Relaxed structures: La2Pd2Au3

Biaxial strain was applied to La2Pd2Au3 in the (010) plane. Positive strain is tensile. Indices refer to the conventional cell of the ordered crystal (C2/m). The atoms and the rest of the lattice relaxed, so that the only stress is the imposed one.

La2Pd2Au3 (C2/m), relaxed in PBEsol (VASP):
{"group": "C2/m", "cell": {"a": 9.916, "b": 4.4, "c": 7.163, "beta": 110.78}, "sites": [["Au", "2a", 0, 0, 0], ["Au", "4i", 0.1225, 0, 0.4343], ["La", "4i", 0.1318, 0.5, 0.7603], ["Pd", "4i", 0.1509, 0.5, 0.1978]]}

La2Pd2Au3 (C2/m), -1.5% biaxial strain in the (010) plane, relaxed in r2SCAN (VASP):
{"group": "C2/m", "cell": {"a": 9.924, "b": 4.487, "c": 7.169, "beta": 109.72}, "sites": [["Au", "2a", 0, 0, 0], ["Au", "4i", 0.1223, 0, 0.4345], ["La", "4i", 0.1317, 0.5, 0.7608], ["Pd", "4i", 0.1525, 0.5, 0.1979]]}

La2Pd2Au3 (C2/m), -1.5% biaxial strain in the (010) plane, relaxed in PBEsol (VASP):
{"group": "C2/m", "cell": {"a": 9.766, "b": 4.487, "c": 7.056, "beta": 110.79}, "sites": [["Au", "2a", 0, 0, 0], ["Au", "4i", 0.1231, 0, 0.4344], ["La", "4i", 0.1327, 0.5, 0.7595], ["Pd", "4i", 0.1491, 0.5, 0.195]]}

La2Pd2Au3 (C2/m), -0.75% biaxial strain in the (010) plane, relaxed in r2SCAN (VASP):
{"group": "C2/m", "cell": {"a": 9.999, "b": 4.443, "c": 7.224, "beta": 109.72}, "sites": [["Au", "2a", 0, 0, 0], ["Au", "4i", 0.1222, 0, 0.4346], ["La", "4i", 0.1314, 0.5, 0.7611], ["Pd", "4i", 0.1534, 0.5, 0.1988]]}

La2Pd2Au3 (C2/m), -0.75% biaxial strain in the (010) plane, relaxed in PBEsol (VASP):
{"group": "C2/m", "cell": {"a": 9.841, "b": 4.443, "c": 7.11, "beta": 110.79}, "sites": [["Au", "2a", 0, 0, 0], ["Au", "4i", 0.1228, 0, 0.4343], ["La", "4i", 0.1322, 0.5, 0.7599], ["Pd", "4i", 0.15, 0.5, 0.1965]]}

La2Pd2Au3 (C2/m), +0.75% biaxial strain in the (010) plane, relaxed in r2SCAN (VASP):
{"group": "C2/m", "cell": {"a": 10.15, "b": 4.357, "c": 7.333, "beta": 109.72}, "sites": [["Au", "2a", 0, 0, 0], ["Au", "4i", 0.1218, 0, 0.4349], ["La", "4i", 0.1306, 0.5, 0.7616], ["Pd", "4i", 0.1553, 0.5, 0.2006]]}

La2Pd2Au3 (C2/m), +0.75% biaxial strain in the (010) plane, relaxed in PBEsol (VASP):
{"group": "C2/m", "cell": {"a": 9.99, "b": 4.357, "c": 7.217, "beta": 110.79}, "sites": [["Au", "2a", 0, 0, 0], ["Au", "4i", 0.1224, 0, 0.4344], ["La", "4i", 0.1313, 0.5, 0.7607], ["Pd", "4i", 0.152, 0.5, 0.199]]}

La2Pd2Au3 (C2/m), +1.5% biaxial strain in the (010) plane, relaxed in r2SCAN (VASP):
{"group": "C2/m", "cell": {"a": 10.226, "b": 4.314, "c": 7.388, "beta": 109.72}, "sites": [["Au", "2a", 0, 0, 0], ["Au", "4i", 0.1218, 0, 0.4351], ["La", "4i", 0.1301, 0.5, 0.7618], ["Pd", "4i", 0.1564, 0.5, 0.2013]]}

La2Pd2Au3 (C2/m), +1.5% biaxial strain in the (010) plane, relaxed in PBEsol (VASP):
{"group": "C2/m", "cell": {"a": 10.064, "b": 4.315, "c": 7.271, "beta": 110.79}, "sites": [["Au", "2a", 0, 0, 0], ["Au", "4i", 0.1222, 0, 0.4345], ["La", "4i", 0.1308, 0.5, 0.761], ["Pd", "4i", 0.1531, 0.5, 0.2001]]}

La2Pd2Au3 (C2/m), +1.5% biaxial strain in the (010) plane, other dimensions held, relaxed in r2SCAN (VASP):
{"group": "C2/m", "cell": {"a": 10.226, "b": 4.4, "c": 7.388, "beta": 109.72}, "sites": [["Au", "2a", 0, 0, 0], ["Au", "4i", 0.1215, 0, 0.4349], ["La", "4i", 0.1316, 0.5, 0.7613], ["Pd", "4i", 0.154, 0.5, 0.201]]}

La2Pd2Au3 (C2/m), +1.5% biaxial strain in the (010) plane, other dimensions held, relaxed in PBEsol (VASP):
{"group": "C2/m", "cell": {"a": 10.064, "b": 4.4, "c": 7.271, "beta": 110.79}, "sites": [["Au", "2a", 0, 0, 0], ["Au", "4i", 0.1222, 0, 0.4345], ["La", "4i", 0.1322, 0.5, 0.7604], ["Pd", "4i", 0.1505, 0.5, 0.1994]]}
